Computed properties of ZrNbGe (P4/nmm)

This crystal was modelled from ZrTaGe (P4/nmm) by replacing Ta by Nb.

Method
r2SCAN: meta-GGA DFT (VASP), gave the structure
PBEsol: plane-wave DFT (Quantum ESPRESSO), relaxed for itself
MACE-MPA-0: machine-learned potential, relaxed for itself
mBEEF: meta-GGA DFT (VASP), relaxed for itself

Computing times, on virtual CPUs of a shared AMD EPYC server
Method | k-points | One run
r2SCAN (VASP) | 9×9×5 | not given
r2SCAN (GPAW) | 9×9×5 | 2.4 min on 6 CPUs
PBEsol (Quantum ESPRESSO) | 9×9×5 | not given
mBEEF (VASP) | 9×9×5 | not given
MS2 (VASP) | 9×9×5 | not given
HSE06 (VASP) | 8×8×4 | not given
HSE12 (VASP) | 8×8×4 | not given
MACE-MPA-0 | n/a | under 1 s on 1 CPU
One run is the wall time to compute the 6-atom cell from scratch, at fixed geometry with those k-points, plus any analysis of its bands, orbitals and charges, which differs between methods. HSE06 (VASP) takes its exact exchange from every second k-point along each axis. HSE12 (VASP) takes its exact exchange from every second k-point along each axis.

mBEEF is a meta-GGA that was fitted to molecules, solids and adsorption together. The density of states is a broadened average over interpolated bands, and can be 20% or more from the value at the Fermi level itself.

Structure
Tetragonal, P4/nmm (No. 129, origin choice 1), with a = 3.847 Å, c = 7.566 Å
Ge 2c (0, 1/2, 0.263)
Zr 2c (1/2, 0, 0.363)
Nb 2a (0, 0, 0)

Properties
Formation energy (eV/atom): r2SCAN gives −0.772, PBEsol gives −0.752, MACE-MPA-0 gives −0.710, mBEEF gives −0.751
Volume per atom (Å³): r2SCAN gives 18.66, PBEsol gives 18.18, MACE-MPA-0 gives 18.84, mBEEF gives 18.28
Bulk modulus (GPa): MACE-MPA-0 gives 156
Density of states at E_F (states/eV per atom): r2SCAN gives 0.38, PBEsol gives 0.41, mBEEF gives 0.41

It has no band gap in r2SCAN, and the states at the Fermi level are mainly Zr d and Nb d. It has none in HSE06 or HSE12 either.

Stability
At 0 K, MACE-MPA-0 finds no imaginary vibration in a supercell of 24 atoms.